Computed properties of Sc12MnCoTe4 (P-62m)

The starting structure is that of Sc6FeTe2 (P-62m), with Fe replaced by equal parts of Mn and Co in one ordered arrangement.

How was it computed?
VASP relaxed the cell in PBEsol, with PBE PAW potentials (Sc_sv, Mn_pv, Co, Te), a 500 eV cutoff, Gaussian smearing of 0.1 eV. A copy was also relaxed with the machine-learned potential MACE-MPA-0.

Computing times, on virtual CPUs of a shared server
Method | k-points | One run
PBEsol (VASP) | 5×5×4 | 2.7 min on 8 CPUs
MACE-MPA-0 | n/a | under 1 s on 1 CPU
One run is the wall time to compute the 18-atom cell from scratch, at fixed geometry with those k-points, plus any analysis of its bands, orbitals and charges, which differs between methods.

The density of states is a broadened average over interpolated bands, and can be 20% or more from the value at the Fermi level itself. The properties listed below are for a state with no moment on Co or Mn. The formation energy's elemental references include antiferromagnetic fcc Mn. The k-mesh alone can make changes of about 3% in the density of states, so its trend here is hardly resolved.

Where are the atoms?
data_Sc12MnCoTe4
_symmetry_space_group_name_H-M 'P-62m'
_symmetry_Int_Tables_number 189
_cell_length_a 7.624
_cell_length_b 7.624
_cell_length_c 7.489
_cell_angle_alpha 90
_cell_angle_beta 90
_cell_angle_gamma 120
loop_
_atom_site_label
_atom_site_fract_x
_atom_site_fract_y
_atom_site_fract_z
Sc1 0 0.234 0.2504
Sc2 0 0.6146 0
Sc3 0 0.6126 0.5
Mn1 0 0 0
Co1 0 0 0.5
Te1 0.3333 0.6667 0.251

What does the calculation predict?
Method | Formation energy (eV/atom) | Volume per atom (Å³) | Density of states within 0.4 eV of E_F (states/eV per atom)
PBEsol | −0.672 | 20.94 | 1.02
MACE-MPA-0 | −0.650 | 22.00 | n/a

It has no band gap in PBEsol, and the states at the Fermi level are mainly Sc d. PBEsol in the program GPAW has no result, as it didn't converge within the allowed steps.

What is known of its stability?
At 0 K, MACE-MPA-0 finds a vibration that is very soft or unstable.